Relaxed structures: NiTa2Se6

Sheets with different numbers of layers were taken from layered NiTa2Se6, stacked as in the bulk. Each sheet stands free in vacuum, and its atoms and in-plane lattice relaxed.

NiTa2Se6 (C2/m), relaxed in r2SCAN+D3(BJ):
{"group": "C2/m", "cell": {"a": 12.598, "b": 3.387, "c": 10.387, "beta": 118.12}, "sites": [["Ni", "2a", 0, 0, 0], ["Se", "4i", 0.0034, 0, 0.2256], ["Se", "4i", 0.1583, 0.5, 0.5378], ["Se", "4i", 0.208, 0, 0.1181], ["Ta", "4i", 0.1782, 0.5, 0.2872]]}

A sheet of NiTa2Se6 (C2/m), 1 layer, relaxed in r2SCAN+D3(BJ):
9
Lattice="3.3896 0 0 -1.6948 9.2397 0 0 0 16.7984" pbc="T T F"
Se 1.695 7.887 6.516
Se 1.695 4.748 7.019
Se 0 1.885 7.055
Ta 0 6.525 7.942
Ni 0 0 8.399
Ta 1.695 2.714 8.857
Se 1.695 7.355 9.743
Se 0 4.492 9.779
Se 0 1.353 10.282

A sheet of NiTa2Se6 (C2/m), 1 layer, relaxed in rVV10:
9
Lattice="3.43 0 0 -1.715 9.3586 0 0 0 16.7984" pbc="T T F"
Se 1.715 7.993 6.472
Se 0 1.914 7.025
Se 1.715 4.811 6.991
Ta 0 6.62 7.934
Ni 0 0 8.399
Ta 1.715 2.738 8.864
Se 0 4.548 9.807
Se 1.715 7.444 9.773
Se 0 1.366 10.326

A sheet of NiTa2Se6 (C2/m), 2 layers, relaxed in r2SCAN+D3(BJ):
18
Lattice="3.3883 0 0 -1.6942 9.2521 0 0 0 23.0865" pbc="T T F"
Se 1.694 7.884 6.54
Se 1.694 4.748 7.033
Se 0 1.867 7.06
Ta 0 6.523 7.964
Ni 1.694 9.239 8.42
Ta 1.694 2.711 8.855
Se 0 4.482 9.79
Se 1.694 7.351 9.766
Se 0 1.362 10.28
Se 0 8.78 12.806
Se 1.694 2.791 13.321
Se 0 5.661 13.297
Ta 1.694 7.431 14.232
Ni 1.694 0.903 14.667
Ta 0 3.62 15.122
Se 0 8.276 16.027
Se 1.694 5.394 16.053
Se 1.694 2.258 16.546

A sheet of NiTa2Se6 (C2/m), 2 layers, relaxed in rVV10:
18
Lattice="3.4318 0 0 -1.7159 9.3813 0 0 0 23.0865" pbc="T T F"
Se 1.716 8.021 6.469
Se 0 1.92 7.002
Se 1.716 4.839 6.98
Ta 0 6.647 7.927
Ni 0 0.011 8.393
Ta 1.716 2.761 8.834
Se 0 4.566 9.793
Se 1.716 7.471 9.766
Se 0 1.402 10.298
Se 0 8.881 12.788
Se 1.716 2.813 13.321
Se 0 5.718 13.293
Ta 1.716 7.523 14.252
Ni 1.716 0.892 14.694
Ta 0 3.637 15.159
Se 1.716 5.445 16.107
Se 0 8.364 16.084
Se 1.716 2.263 16.617
